Relaxed structures: Zr8N5

The amount of Sn in Zr8N5 was varied, by putting it in place of one Zr atom (site 1 of 4) in cells of 26 and 13 atoms. In each cell the atoms and the lattice relaxed.

Sn substituting for Zr (site 1 of 4) in Zr8N5 (P-4m2), 6.25% Sn, relaxed in r2SCAN (VASP):
26
Lattice="4.591 4.5532 0 -4.591 4.5532 0 0 -4.5532 9.4111" pbc="T T T"
N -2.296 2.277 0.004
N 2.296 2.277 0.004
Zr 0 2.335 0.119
Zr 0 6.771 0.119
N 0 4.553 0.196
Zr -2.296 2.277 2.277
N 0 2.281 2.318
Zr 2.296 2.277 2.277
N 0 6.825 2.318
Zr 0 0 2.355
Zr 0 4.553 2.451
N 0 0 4.575
Zr 0 2.23 4.592
Zr 0 6.877 4.592
N 0 4.553 4.735
Zr -2.336 0 4.816
Zr 2.336 0 4.816
Sn 0 0 6.955
Zr 0 4.553 6.996
N -2.413 0 7.104
N 2.413 0 7.104
Zr -2.296 2.277 7.107
Zr 2.296 2.277 7.107
Zr -2.336 0 9.297
Zr 2.336 0 9.297
N 0 4.553 9.399

Sn substituting for Zr (site 1 of 4) in Zr8N5 (P-4m2), 6.25% Sn, relaxed in PBEsol (VASP):
26
Lattice="4.5584 4.5201 0 -4.5584 4.5201 0 0 -4.5201 9.3146" pbc="T T T"
N -2.279 2.26 0.006
N 2.279 2.26 0.006
Zr 0 2.316 0.119
Zr 0 6.724 0.119
N 0 4.52 0.177
Zr -2.279 2.26 2.245
Zr 2.279 2.26 2.245
Zr 0 0 2.328
N 0 2.264 2.304
N 0 6.777 2.304
Zr 0 4.52 2.418
N 0 0 4.542
Zr 0 2.215 4.537
Zr 0 6.825 4.537
N 0 4.52 4.686
Zr -2.318 0 4.769
Zr 2.318 0 4.769
Sn 0 0 6.913
Zr 0 4.52 6.934
N -2.386 0 7.013
N 2.386 0 7.013
Zr -2.279 2.26 7.047
Zr 2.279 2.26 7.047
Zr -2.315 0 9.199
Zr 2.315 0 9.199
N 0 4.52 9.299

Sn substituting for Zr (site 1 of 4) in Zr8N5 (P-4m2), 12.5% Sn, relaxed in r2SCAN (VASP):
13
Lattice="0 -4.4794 0 4.6511 0 -0.0381 -0.0787 0 9.5587" pbc="T T T"
N 2.262 -2.232 -0.002
Zr 4.609 -2.232 0.113
N 0.099 -4.472 0.193
Zr 2.333 -2.232 2.297
Zr 4.557 -4.472 2.396
N 0.039 -2.232 2.366
N 0.144 -4.472 4.627
Zr 4.557 -2.232 4.614
Zr 2.314 -4.472 4.87
Sn 4.458 -4.472 7.039
N 1.957 -4.472 7.237
Zr 2.4 -2.232 7.211
Zr 2.215 -4.472 9.448

Sn substituting for Zr (site 1 of 4) in Zr8N5 (P-4m2), 12.5% Sn, relaxed in PBEsol (VASP):
13
Lattice="0 -4.4606 0 4.5921 0 -0.0195 -0.0402 0 9.4685" pbc="T T T"
N 2.264 -2.223 0.011
Zr 4.57 -2.223 0.127
N 0.069 -4.453 0.17
N 0.021 -2.223 2.346
Zr 2.301 -2.223 2.277
Zr 4.545 -4.453 2.388
N 0.094 -4.453 4.613
Zr 4.544 -2.223 4.586
Zr 2.294 -4.453 4.835
Sn 4.437 -4.453 7.012
N 2.01 -4.453 7.15
Zr 2.363 -2.223 7.163
Zr 2.234 -4.453 9.366
